Relaxed structures: InSbSeTe2

One point defect at a time was put into a sheet of InSbSeTe2: Se vacancy; Te vacancy (next to 3 In). The perfect cell has 35 atoms. Its lattice was held, and the atoms relaxed.

A sheet of InSbSeTe2, relaxed in HSE06 (VASP):
35
Lattice="-10.4763 3.6291 0 2.0953 -10.8872 0 0 0 19.8198" pbc="T T F"
Te -2.095 -8.468 6.552
Te -8.381 -4.839 6.552
Te -4.191 -4.839 6.552
Te 0 -4.839 6.552
Te -6.286 -1.21 6.552
Te -2.095 -1.21 6.552
Te -8.381 2.419 6.552
Sb -4.191 -7.258 8.253
Sb 0 -7.258 8.253
Sb -6.286 -3.629 8.253
Sb -2.095 -3.629 8.253
Sb -8.381 0 8.253
Sb -4.19 0 8.253
Sb 0 0 8.253
Se 0 -9.678 10.021
Se -6.286 -6.048 10.021
Se -2.095 -6.048 10.021
Se -8.381 -2.419 10.021
Se -4.19 -2.419 10.021
Se 0 -2.419 10.021
Se -6.286 1.21 10.021
In -2.095 -8.468 11.798
In -8.381 -4.839 11.798
In -4.191 -4.839 11.798
In 0 -4.839 11.798
In -6.286 -1.21 11.798
In -2.095 -1.21 11.798
In -8.381 2.419 11.798
Te -4.191 -7.258 13.279
Te 0 -7.258 13.279
Te -6.286 -3.629 13.279
Te -2.095 -3.629 13.279
Te -8.381 0 13.279
Te -4.19 0 13.279
Te 0 0 13.279

A neutral Se vacancy in a sheet of InSbSeTe2, 35-atom cell, relaxed in HSE06 (VASP):
34
Lattice="-10.4763 3.6291 0 2.0953 -10.8872 0 0 0 19.8198" pbc="T T F"
Te -4.193 -4.863 6.404
Te -8.359 -4.828 6.404
Te -8.401 2.434 6.404
Te 0 -4.839 6.469
Te -2.072 -8.511 6.647
Te -6.26 -1.169 6.647
Te -2.144 -1.208 6.647
Sb -4.532 -7.088 8.12
Sb -8.063 -7.048 8.12
Sb -6.262 -4.009 8.12
Sb -4.19 0 8.212
Sb -0.085 -7.198 8.282
Sb -2.001 -3.585 8.282
Sb -8.39 -0.104 8.282
Se 0.086 -9.496 10.074
Se -1.953 -6.106 10.053
Se -4.077 -2.584 10.074
Se -0.121 -2.513 10.053
Se -8.402 -2.268 10.053
Se -6.486 1.193 10.074
In -1.97 -8.395 11.775
In 0 -4.839 11.805
In -2.095 -1.355 11.775
In -6.412 -1.138 11.775
In -8.66 -4.812 11.908
In -4.028 -4.611 11.908
In -8.265 2.164 11.908
Te -4.174 -7.157 13.115
Te -6.382 -3.665 13.115
Te -10.397 3.564 13.115
Te -4.19 0 13.15
Te -0.065 -7.181 13.51
Te -1.996 -3.612 13.51
Te -8.416 -0.095 13.51

A neutral Se vacancy in a sheet of InSbSeTe2, 35-atom cell, relaxed in PBEsol (VASP):
34
Lattice="-10.406 3.6047 0 2.0812 -10.8142 0 0 0 19.8198" pbc="T T F"
Te 0 -4.806 6.479
Te -8.273 -4.812 6.575
Te -4.193 -4.848 6.575
Te -8.346 2.451 6.575
Te -2.177 -8.384 6.653
Te -6.219 -1.299 6.653
Te -2.009 -1.132 6.653
Sb -0.051 -7.186 8.241
Sb -2.036 -3.573 8.241
Sb -8.32 -0.056 8.241
Sb -4.162 0 8.259
Sb -8.137 -7.098 8.365
Sb -4.353 -7.102 8.365
Sb -6.241 -3.823 8.365
Se -0.035 -9.536 10.021
Se -2.046 -5.982 10.01
Se -8.365 -2.386 10.01
Se -4.079 -2.411 10.021
Se 0.005 -2.446 10.01
Se -6.292 1.133 10.021
In -8.528 -4.686 11.741
In -3.956 -4.691 11.741
In -8.328 2.167 11.741
In -2.064 -8.421 11.755
In 0 -4.806 11.789
In -6.244 -1.182 11.755
In -2.098 -1.212 11.755
Te -8.256 -7.166 13.081
Te -4.235 -7.172 13.081
Te -6.24 -3.686 13.081
Te -4.162 0 13.284
Te -0.089 -7.172 13.388
Te -2.005 -3.547 13.388
Te -8.313 -0.095 13.388

A neutral Se vacancy in a sheet of InSbSeTe2, 35-atom cell, relaxed in r2SCAN (VASP):
34
Lattice="-10.5198 3.6442 0 2.104 -10.9325 0 0 0 19.8198" pbc="T T F"
Te 0 -4.859 6.431
Te -8.389 -4.858 6.482
Te -4.22 -4.883 6.482
Te -8.43 2.452 6.482
Te -2.121 -8.522 6.6
Te -6.287 -1.22 6.6
Te -2.112 -1.19 6.6
Sb -0.09 -7.238 8.248
Sb -8.132 -7.114 8.224
Sb -4.5 -7.13 8.224
Sb -6.303 -3.977 8.224
Sb -2.015 -3.592 8.248
Sb -8.415 -0.103 8.248
Sb -4.208 0 8.182
Se 0 -9.548 10.062
Se -2.01 -6.073 10.055
Se -4.061 -2.514 10.062
Se -0.046 -2.511 10.055
Se -8.463 -2.349 10.055
Se -6.459 1.13 10.062
In -2.014 -8.467 11.797
In 0 -4.859 11.827
In -8.682 -4.757 11.833
In -3.987 -4.68 11.833
In -2.117 -1.311 11.797
In -6.388 -1.155 11.797
In -8.371 2.148 11.833
Te -8.341 -7.287 13.077
Te -4.246 -7.224 13.077
Te -6.348 -3.71 13.077
Te -4.208 0 13.245
Te -0.072 -7.226 13.495
Te -2.014 -3.613 13.495
Te -8.434 -0.094 13.495

A neutral Te vacancy (next to 3 In) in a sheet of InSbSeTe2, 35-atom cell, relaxed in HSE06 (VASP):
34
Lattice="-10.4763 3.6291 0 2.0953 -10.8872 0 0 0 19.8198" pbc="T T F"
Te -8.454 -4.784 6.521
Te -2.106 -1.3 6.521
Te -6.286 -1.21 6.541
Te -8.297 2.455 6.521
Te -2.095 -8.461 6.579
Te -4.185 -4.843 6.579
Te -0.006 -4.842 6.579
Sb -6.357 -3.656 8.143
Sb -4.132 -0.048 8.143
Sb -8.369 0.075 8.143
Sb -4.163 -7.271 8.256
Sb -0.002 -7.228 8.256
Sb -2.12 -3.646 8.256
Sb 0 0 8.325
Se -4.275 -2.498 10.026
Se -8.407 -2.306 10.026
Se -6.175 1.176 10.026
Se 0.146 -9.759 10.096
Se -6.429 -6.134 10.096
Se -0.003 -2.252 10.096
Se -2.095 -6.048 10.154
In -8.393 -4.57 11.491
In -2.322 -1.354 11.491
In -8.142 2.295 11.491
In -2.16 -8.419 11.913
In -0.01 -4.919 11.913
In -4.116 -4.807 11.913
In -6.286 -1.21 11.887
Te -6.365 -3.7 13.305
Te -4.089 -0.033 13.305
Te -8.403 0.104 13.305
Te 0.072 -7.383 13.367
Te -4.335 -7.258 13.367
Te -2.023 -3.504 13.367

A neutral Te vacancy (next to 3 In) in a sheet of InSbSeTe2, 35-atom cell, relaxed in PBEsol (VASP):
34
Lattice="-10.406 3.6047 0 2.0812 -10.8142 0 0 0 19.8198" pbc="T T F"
Te -8.421 -4.786 6.515
Te -2.051 -1.296 6.515
Te -6.244 -1.202 6.535
Te -8.259 2.477 6.515
Te -2.087 -8.398 6.579
Te -4.148 -4.807 6.579
Te -0.008 -4.818 6.579
Sb -6.312 -3.636 8.182
Sb -4.102 -0.043 8.182
Sb -8.318 0.074 8.182
Sb -4.146 -7.193 8.303
Sb -0.023 -7.204 8.303
Sb -2.075 -3.627 8.303
Sb 0 0 8.272
Se -4.268 -2.476 10.014
Se -8.335 -2.275 10.014
Se -6.127 1.147 10.014
Se 0.085 -9.674 10.092
Se -6.339 -6.051 10.092
Se -2.081 -6.008 10.112
Se 0.01 -2.299 10.092
In -8.334 -4.545 11.512
In -2.303 -1.34 11.512
In -8.094 2.28 11.512
In -2.114 -8.401 11.858
In -4.137 -4.783 11.858
In 0.008 -4.84 11.858
In -6.244 -1.202 11.866
Te 0.051 -7.296 13.348
Te -4.263 -7.21 13.348
Te -6.316 -3.66 13.333
Te -2.032 -3.517 13.348
Te -4.078 -0.035 13.333
Te -8.337 0.09 13.333

A neutral Te vacancy (next to 3 In) in a sheet of InSbSeTe2, 35-atom cell, relaxed in r2SCAN (VASP):
34
Lattice="-10.5198 3.6442 0 2.104 -10.9325 0 0 0 19.8198" pbc="T T F"
Te -8.5 -4.824 6.49
Te -2.093 -1.305 6.49
Te -6.312 -1.215 6.513
Te -8.343 2.484 6.49
Te -2.105 -8.5 6.551
Te -4.205 -4.86 6.551
Te -0.002 -4.861 6.551
Sb -6.379 -3.675 8.139
Sb -4.148 -0.043 8.139
Sb -8.408 0.074 8.139
Sb -4.194 -7.286 8.253
Sb -0.009 -7.277 8.253
Sb -2.109 -3.658 8.253
Sb 0 0 8.308
Se -4.296 -2.512 10.032
Se -8.443 -2.312 10.032
Se -6.197 1.179 10.032
Se 0.13 -9.796 10.101
Se -6.445 -6.147 10.101
Se -2.104 -6.074 10.144
Se 0.003 -2.277 10.101
In -8.421 -4.592 11.521
In -2.333 -1.353 11.521
In -8.182 2.301 11.521
In -2.159 -8.466 11.913
In -0.005 -4.925 11.913
In -4.149 -4.83 11.913
In -6.312 -1.215 11.886
Te -6.379 -3.701 13.335
Te -4.125 -0.03 13.335
Te -8.432 0.087 13.335
Te 0.06 -7.398 13.38
Te -4.333 -7.286 13.38
Te -2.039 -3.537 13.38
